GdPr2Ni6Zn9 (P6/mmm)

The starting structure is that of Ca2EuNi6Zn9 (P6/mmm), with Eu replaced by Gd, and Ca replaced by Pr.

Method
VASP relaxed the atoms and the lattice in PBE+U, with PBE PAW potentials (Ni_pv, Zn, Pr_3, Gd), a 520 eV cutoff, Gaussian smearing of 0.1 eV, U = 6 eV on Gd f and 4×4×6 k-points along the computed cell's own vectors. The spins are collinear and spin–orbit coupling is left out, so no moment has an orbital part. An atom's moment is the part within a sphere round it, so the atoms' moments needn't add up to the cell's.

Computing times, on virtual CPUs of a shared server
Method | k-points | Work | Runs | Total CPU time
PBE+U (VASP) | 4×4×6 | 1 cell of 18 atoms, relaxed | 3 | 3 h
A total includes any relaxation, mostly from another method's geometry, and further runs for band edges, spin states, other properties or references, whose cells and meshes can differ.

The 4f electrons of Pr are frozen in the core, as in Pr³⁺, so no computed moment includes theirs. By Hund's rules the free ion has 3.2 μB, from spin and orbit together, and a crystal's field can lower that. The PBE+U formation energy is against the pure elements, each relaxed by the same method, and has no fitted corrections. In a test on known compounds, such values lay typically 0.05 eV per atom from measured enthalpies, and over 0.18 in one case of ten. It doesn't show whether the crystal is stable against other compounds.

Structure
The crystal is hexagonal, P6/mmm (No. 191), with a = 8.965 Å, c = 4.182 Å. These and the sites are of the conventional cell, and the computed one has 18 atoms.

Element | Site | Position | Spin moment in PBE+U, without the 4f electrons of Pr (μB)
Ni | 6l | 0.1807, 0.3614, 0 | −0.03
Zn | 6k | 0, 0.2907, 1/2 | 0.00
Zn | 3f | 0, 1/2, 0 | 0.00
Pr | 2d | 1/3, 2/3, 1/2 | 0.00
Gd | 1a | 0, 0, 0 | 6.93

Results
Net spin moment of the 18-atom cell, without the 4f electrons of Pr: PBE+U gives 7.13 μB
Formation energy: PBE+U gives −0.371 eV/atom
Volume: PBE+U gives 16.17 Å³ per atom

In PBE+U the state given has parallel spins, and no gap or one of under 0.1 eV. Its spins started with sizes of 1.5 μB on Ni and 7 μB on Gd. The crystal was first relaxed from a start with the spin of Gd opposed to those of the 3d metals, and one other pattern of signs was then tried at that geometry. That ended with much the same moments as the first. An order that wasn't tried may lie lower. The relaxation kept the symmetry of the atoms and their starting spins. Any distortions of under 0.02 Å were then averaged out.